Relaxed structures: NbMoSe4

One point defect at a time was put into NbMoSe4: Mo-on-Nb antisite; Mo vacancy. The perfect cell has 24 atoms. Its lattice was held, and the atoms relaxed.

A neutral Mo-on-Nb antisite in NbMoSe4 (P-6m2), 24-atom cell, relaxed in r2SCAN+D3(BJ) (VASP):
{"group": "P-6m2", "cell": {"a": 6.759, "c": 12.871}, "sites": [["Mo", "1b", 0, 0, 0.5], ["Mo", "1c", "1/3", "2/3", 0], ["Mo", "3j", 0.3332, 0.1666, 0], ["Nb", "3k", 0.014, 0.507, 0.5], ["Se", "2g", 0, 0, 0.1268], ["Se", "2h", "1/3", "2/3", 0.3635], ["Se", "6n", 0.3313, 0.1656, 0.3723], ["Se", "6n", 0.5001, 0.0002, 0.1266]]}

A neutral Mo vacancy in NbMoSe4 (P-6m2), 24-atom cell, relaxed in r2SCAN+D3(BJ) (VASP):
{"group": "P-6m2", "cell": {"a": 6.759, "c": 12.871}, "sites": [["Mo", "3j", 0.1622, 0.3244, 0], ["Nb", "1d", "1/3", "2/3", 0.5], ["Nb", "3k", 0.3226, 0.1613, 0.5], ["Se", "2h", "1/3", "2/3", 0.1246], ["Se", "2i", "2/3", "1/3", 0.3727], ["Se", "6n", 0.1676, 0.3352, 0.3676], ["Se", "6n", 0.3266, 0.1633, 0.1261]]}
